Relaxed structures: Co2HfSi2

Biaxial strain was applied to Co2HfSi2 in the (001) plane. Positive strain is tensile. Indices refer to the conventional cell of the ordered crystal (I4/mmm). The atoms and the rest of the lattice relaxed, so that the only stress is the imposed one.

Co2HfSi2 (I4/mmm), relaxed in PBE (GPAW):
{"group": "I4/mmm", "cell": {"a": 3.736, "c": 9.636}, "sites": [["Co", "4d", 0, 0.5, 0.25], ["Hf", "2a", 0, 0, 0], ["Si", "4e", 0, 0, 0.3791]]}

Co2HfSi2 (I4/mmm), -1.5% biaxial strain in the (001) plane, relaxed in PBE (GPAW):
{"group": "I4/mmm", "cell": {"a": 3.68, "c": 9.745}, "sites": [["Co", "4d", 0, 0.5, 0.25], ["Hf", "2a", 0, 0, 0], ["Si", "4e", 0, 0, 0.3801]]}

Co2HfSi2 (I4/mmm), -3% biaxial strain in the (001) plane, relaxed in PBE (GPAW):
{"group": "I4/mmm", "cell": {"a": 3.624, "c": 9.858}, "sites": [["Co", "4d", 0, 0.5, 0.25], ["Hf", "2a", 0, 0, 0], ["Si", "4e", 0, 0, 0.3811]]}

Co2HfSi2 (I4/mmm), -4.5% biaxial strain in the (001) plane, relaxed in PBE (GPAW):
{"group": "I4/mmm", "cell": {"a": 3.568, "c": 9.981}, "sites": [["Co", "4d", 0, 0.5, 0.25], ["Hf", "2a", 0, 0, 0], ["Si", "4e", 0, 0, 0.382]]}

Co2HfSi2 (I4/mmm), -4.5% biaxial strain in the (001) plane, other dimensions held, relaxed in PBE (GPAW):
{"group": "I4/mmm", "cell": {"a": 3.568, "c": 9.636}, "sites": [["Co", "4d", 0, 0.5, 0.25], ["Hf", "2a", 0, 0, 0], ["Si", "4e", 0, 0, 0.3817]]}
